Relaxed structures: Mg2Zn4Se4STe

In Mg2Zn4Se4STe, a fraction x of the Mg atoms was replaced by Cd. Every composition used one cell of 12 atoms with 2 of these sites, and the atoms and the lattice relaxed.

MgCdZn4Se4STe (P1), relaxed in PBEsol:
12
Lattice="7.0952 0.009 -0.0024 -3.5398 6.1292 0.0075 -0.0022 0.0068 6.6732" pbc="T T T"
Zn 3.51 2.118 0.007
Cd 3.524 6.075 0.037
Se 3.535 2.072 2.47
Te 0.024 4.091 2.55
Se 3.541 6.119 2.664
Zn 2.329 0.132 3.358
Zn 5.816 1.967 3.359
Zn 2.488 4.052 3.466
Se 2.422 0.129 5.799
Se 5.779 2.057 5.799
S 2.447 3.987 5.794
Mg 0.095 4.09 6.432
